Relaxed structures: Mn3Ge

A uniaxial stress strained Mn3Ge along [0001]. Positive strain is tensile. The atoms and the rest of the lattice relaxed, so that the only stress is the imposed one.

Mn3Ge (P63/mmc), spin-polarized, relaxed in r2SCAN (VASP):
{"group": "P6_3/mmc", "cell": {"a": 5.461, "c": 4.382}, "sites": [["Ge", "2d", "1/3", "2/3", 0.75], ["Mn", "6h", 0.1687, 0.3373, 0.25]]}

Mn3Ge (P63/mmc), -0.75% uniaxial strain along [0001], spin-polarized, relaxed in r2SCAN (VASP):
{"group": "P6_3/mmc", "cell": {"a": 5.471, "c": 4.35}, "sites": [["Ge", "2d", "1/3", "2/3", 0.75], ["Mn", "6h", 0.1688, 0.3375, 0.25]]}

Mn3Ge (P63/mmc), -0.75% uniaxial strain along [0001], spin-polarized, relaxed in PBEsol (VASP):
{"group": "P6_3/mmc", "cell": {"a": 5.094, "c": 4.077}, "sites": [["Ge", "2d", "1/3", "2/3", 0.75], ["Mn", "6h", 0.161, 0.322, 0.25]]}

Mn3Ge (P63/mmc), +0.75% uniaxial strain along [0001], spin-polarized, relaxed in r2SCAN (VASP):
{"group": "P6_3/mmc", "cell": {"a": 5.454, "c": 4.416}, "sites": [["Ge", "2d", "1/3", "2/3", 0.75], ["Mn", "6h", 0.1687, 0.3374, 0.25]]}

Mn3Ge (P63/mmc), +0.75% uniaxial strain along [0001], spin-polarized, relaxed in PBEsol (VASP):
{"group": "P6_3/mmc", "cell": {"a": 5.077, "c": 4.139}, "sites": [["Ge", "2d", "1/3", "2/3", 0.75], ["Mn", "6h", 0.161, 0.3221, 0.25]]}

Mn3Ge (P63/mmc), +1.5% uniaxial strain along [0001], spin-polarized, relaxed in r2SCAN (VASP):
{"group": "P6_3/mmc", "cell": {"a": 5.447, "c": 4.448}, "sites": [["Ge", "2d", "1/3", "2/3", 0.75], ["Mn", "6h", 0.1686, 0.3372, 0.25]]}

Mn3Ge (P63/mmc), +1.5% uniaxial strain along [0001], spin-polarized, relaxed in PBEsol (VASP):
{"group": "P6_3/mmc", "cell": {"a": 5.069, "c": 4.17}, "sites": [["Ge", "2d", "1/3", "2/3", 0.75], ["Mn", "6h", 0.161, 0.3221, 0.25]]}

Mn3Ge (P63/mmc), +1.5% uniaxial strain along [0001], other dimensions held, spin-polarized, relaxed in r2SCAN (VASP):
{"group": "P6_3/mmc", "cell": {"a": 5.461, "c": 4.448}, "sites": [["Ge", "2d", "1/3", "2/3", 0.75], ["Mn", "6h", 0.1686, 0.3371, 0.25]]}

Mn3Ge (P63/mmc), +1.5% uniaxial strain along [0001], other dimensions held, spin-polarized, relaxed in PBEsol (VASP):
{"group": "P6_3/mmc", "cell": {"a": 5.085, "c": 4.17}, "sites": [["Ge", "2d", "1/3", "2/3", 0.75], ["Mn", "6h", 0.1609, 0.3218, 0.25]]}
